Computed properties of WRu3Al2 (Cmmm)

This crystal was built from TiRu3Al2 (Cmmm; itself made from RuAl by substitution) by replacing Ti by W.

How was it computed?
VASP relaxed the cell in r2SCAN, with PBE PAW potentials (Al, Ru_pv, W_sv), a 450 eV cutoff, Gaussian smearing of 0.1 eV. A copy was also relaxed with PBEsol (GPAW) and the machine-learned potential PET-MAD-S 1.6.

Computing times, on virtual CPUs of a shared Intel Xeon server
Method | k-points | One run
r2SCAN (VASP) | 10×10×13 | not given
r2SCAN (GPAW) | 10×10×13 | 7 min on 8 CPUs
PBEsol (GPAW) | 10×10×13 | 2.9 min on 6 CPUs
MS-B86bl (VASP) | 10×10×13 | not given
LAK (VASP) | 10×10×13 | not given
PET-MAD-S 1.6 | n/a | under 1 s on 1 CPU
One run is the wall time to compute the 6-atom cell from scratch, at fixed geometry with those k-points, plus any analysis of its bands, orbitals and charges, which differs between methods.

The density of states is a broadened average over interpolated bands, and can be 20% or more from the value at the Fermi level itself.

Where are the atoms?
Orthorhombic, Cmmm (No. 65), with a = 4.297 Å, b = 12.749 Å, c = 3.043 Å
Al 4i (0, 0.1675, 0)
W 2b (0, 1/2, 0)
Ru 4j (0, 0.3345, 1/2), 2d (0, 0, 1/2)

What does the calculation predict?
Volume per atom (Å³): r2SCAN gives 13.89, PBEsol gives 13.75, PET-MAD-S 1.6 gives 13.86
Bulk modulus (GPa): PET-MAD-S 1.6 gives 218
Density of states within 0.4 eV of E_F (states/eV per atom): r2SCAN gives 0.24, PBEsol gives 0.29

It has no band gap in r2SCAN, and the states at the Fermi level are mainly Ru d and W d.

What is known of its stability?
At 0 K, PET-MAD-S 1.6 finds no imaginary vibration in a supercell of 12 atoms.